Relaxed structures: AgHg2I5

One point defect at a time was put into AgHg2I5: Hg-on-Ag antisite; I vacancy (site 4 of 5). The perfect cell has 32 atoms. Its lattice was held, and the atoms relaxed.

AgHg2I5 (P1), relaxed in r2SCAN (our DFT code):
32
Lattice="-7.0035 4.6909 -7.2689 7.4637 5.0159 -7.2311 -5.8864 -8.1869 -7.3535" pbc="T T T"
Hg -4.966 -0.961 -17.544
Hg -1.907 5.559 -17.492
I -3.35 1.56 -17.15
I -6.872 -0.937 -15.651
I 0.361 -0.774 -15.632
I -10.277 -3.096 -14.723
I -3.044 -2.933 -14.704
I 0.014 3.587 -14.652
Ag -5.81 -3.337 -14.574
Ag 1.423 -3.174 -14.555
Ag -2.752 3.183 -14.523
I -3.923 1.428 -12.722
I -0.865 7.948 -12.67
Hg -9.212 -3.367 -12.185
Hg -1.978 -3.205 -12.166
Hg -6.154 3.153 -12.133
Hg 1.08 3.315 -12.114
I -7.535 -0.938 -11.615
I -0.301 -0.775 -11.596
I -4.476 5.582 -11.563
I 2.757 5.745 -11.544
Hg -5.196 -5.815 -10.294
Hg -2.137 0.706 -10.242
I -3.58 -3.293 -9.9
I -7.756 3.064 -9.867
I -0.522 3.227 -9.849
I -4.044 0.73 -8.349
I 3.189 0.892 -8.33
I -0.216 -1.267 -7.402
Ag -2.982 -1.67 -7.273
I -4.153 -3.425 -5.472
I -1.095 3.095 -5.42

AgHg2I5 (P1), relaxed in optB88-vdW (CP2K):
32
Lattice="-6.841 4.4206 -7.4088 7.3909 5.1439 -7.1828 -6.1145 -8.1207 -7.4033" pbc="T T T"
Hg -5.204 -0.848 -17.75
Hg -2.01 5.603 -17.696
I -3.62 1.645 -17.272
I -7.11 -0.905 -15.719
I 0.005 -0.543 -15.606
I -10.318 -3.184 -14.924
I -3.202 -2.822 -14.811
I -0.008 3.63 -14.757
Ag -5.989 -3.343 -14.6
Ag 1.127 -2.981 -14.487
Ag -2.794 3.109 -14.546
I -3.942 1.027 -12.95
I -0.747 7.478 -12.896
Hg -9.25 -3.432 -12.329
Hg -6.055 3.02 -12.275
Hg -2.134 -3.07 -12.216
Hg 1.061 3.382 -12.162
I -7.366 -1.242 -11.569
I -0.25 -0.88 -11.456
I -4.171 5.21 -11.516
I 2.945 5.571 -11.403
Hg -5.479 -5.631 -10.454
Hg -2.285 0.821 -10.4
I -3.894 -3.137 -9.977
I -0.7 3.314 -9.923
I -4.191 0.765 -8.37
I 2.925 1.126 -8.257
I -0.283 -1.153 -7.462
Ag -3.069 -1.674 -7.251
I -4.217 -3.755 -5.654
I -1.022 2.696 -5.601
I -0.975 -1.468 -2.627

A neutral Hg-on-Ag antisite in AgHg2I5 (P1), 32-atom cell, relaxed in PBEsol (our DFT code):
32
Lattice="-6.9559 4.852 -7.1625 7.2636 5.1166 -7.0278 -5.8014 -8.1858 -7.107" pbc="T T T"
Hg -5.201 -0.548 -17.234
Hg -2.123 5.977 -17.202
I -3.66 1.884 -16.748
I -7.006 -0.661 -15.221
I 0.002 -1.036 -15.123
I 0.065 3.465 -14.578
Ag -2.656 3.259 -14.301
Ag 0.182 9.786 -14.22
I -3.106 -2.51 -14.144
I -3.876 1.588 -12.493
I -1.129 8.151 -12.449
Hg 0.952 3.738 -12.014
Hg -9.207 -3.121 -11.893
Hg -6.075 3.492 -11.89
Hg -1.927 -2.9 -11.646
I -7.535 -0.877 -11.327
I -4.483 5.777 -11.228
I 2.534 6.005 -11.199
I -0.26 -0.685 -11.011
Hg -2.275 1.053 -10.159
Hg -5.237 -5.704 -9.863
I -0.663 3.445 -9.744
I -3.653 -3.26 -9.5
I -7.392 2.894 -9.535
I -3.887 0.725 -7.999
I 3.255 0.884 -7.854
I -0.081 -1.331 -7.264
I -4.374 5.04 -7.341
Ag -2.799 -1.681 -7.156
Hg -0.076 4.93 -7.131
I -4.047 -3.268 -5.285
I -1.199 3.175 -5.103

A neutral I vacancy (site 4 of 5) in AgHg2I5 (P1), 32-atom cell, relaxed in PBEsol (our DFT code):
31
Lattice="-6.9559 4.852 -7.1625 7.2636 5.1166 -7.0278 -5.8014 -8.1858 -7.107" pbc="T T T"
Hg -5.118 -0.6 -17.314
Hg -2.121 6.06 -17.065
I -3.415 1.67 -16.57
I -6.761 -0.811 -15.154
I 0.405 -0.684 -14.97
I -0.073 3.521 -14.33
Ag -2.798 3.197 -14
I -0.971 8.034 -12.531
Hg -6.219 3.644 -12.066
I -4.028 1.788 -11.976
Hg -9.261 -2.967 -11.869
Hg -1.843 -2.887 -11.949
Hg 1.023 3.671 -11.836
I -7.552 -0.756 -11.254
I 2.654 5.916 -11.255
I 0.047 -0.998 -11.216
I -4.567 5.889 -11.211
Hg -5.33 -5.454 -10.134
Hg -1.931 0.734 -9.921
I -3.745 -2.949 -9.812
I -0.5 3.336 -9.531
I 3.13 0.734 -7.85
Ag -2.779 -2.497 -7.26
I -4.343 5.03 -7.327
I 2.837 5.148 -7.319
I -0.806 -0.657 -7.215
Ag 0.101 4.961 -7.17
Ag 7.129 4.961 -7.152
I -1.168 3.381 -5.31
I -4.202 -3.565 -5.226
I -1.052 -1.402 -2.654

A neutral I vacancy (site 4 of 5) in AgHg2I5 (P1), 32-atom cell, relaxed in r2SCAN (our DFT code):
31
Lattice="-7.0035 4.6909 -7.2689 7.4637 5.0159 -7.2311 -5.8864 -8.1869 -7.3535" pbc="T T T"
Hg -5.084 -0.841 -17.798
Hg -1.926 5.656 -17.437
I -3.281 1.457 -17.048
I -6.835 -0.833 -15.7
I 0.401 -0.725 -15.582
I -3.032 -3.017 -14.751
Ag -5.828 -3.267 -14.658
I -10.309 -3.184 -14.736
I 0.021 3.523 -14.641
Ag 1.366 -3.182 -14.542
Ag -2.728 3.116 -14.262
I -0.914 7.757 -12.817
Hg -1.822 -2.94 -12.295
I -3.962 1.549 -12.309
Hg -6.232 3.298 -12.255
Hg -9.334 -3.213 -12.17
Hg 1.18 3.457 -12.137
I -7.582 -0.894 -11.609
I 2.815 5.778 -11.56
I 0.148 -1.121 -11.547
I -4.544 5.688 -11.543
Hg -5.323 -5.658 -10.4
I -3.725 -3.049 -10.111
Hg -1.856 0.552 -10.074
I -0.395 3.24 -9.828
I 3.189 0.736 -8.244
Ag -2.729 -2.671 -7.51
I -0.68 -0.827 -7.366
I -4.225 -3.606 -5.393
I -1.137 3.226 -5.44
I -0.936 -1.499 -2.703
